Relaxed structures: NiCu2

Biaxial strain was applied to NiCu2 in the (001) plane. Positive strain is tensile. The atoms and the rest of the lattice relaxed, so that the only stress is the imposed one.

NiCu2 (I4/mmm), -0.8% biaxial strain in the (001) plane, relaxed in PBE (VASP):
{"group": "I4/mmm", "cell": {"a": 2.518, "c": 10.873}, "sites": [["Cu", "4e", 0, 0, 0.3357], ["Ni", "2a", 0, 0, 0]]}

NiCu2 (I4/mmm), +0.8% biaxial strain in the (001) plane, relaxed in PBE (VASP):
{"group": "I4/mmm", "cell": {"a": 2.559, "c": 10.623}, "sites": [["Cu", "4e", 0, 0, 0.3357], ["Ni", "2a", 0, 0, 0]]}

NiCu2 (I4/mmm), +1.6% biaxial strain in the (001) plane, relaxed in PBE (VASP):
{"group": "I4/mmm", "cell": {"a": 2.579, "c": 10.489}, "sites": [["Cu", "4e", 0, 0, 0.3357], ["Ni", "2a", 0, 0, 0]]}

NiCu2 (I4/mmm), +1.6% biaxial strain in the (001) plane, other dimensions held, relaxed in PBE (VASP):
{"group": "I4/mmm", "cell": {"a": 2.579, "c": 10.75}, "sites": [["Cu", "4e", 0, 0, 0.336], ["Ni", "2a", 0, 0, 0]]}
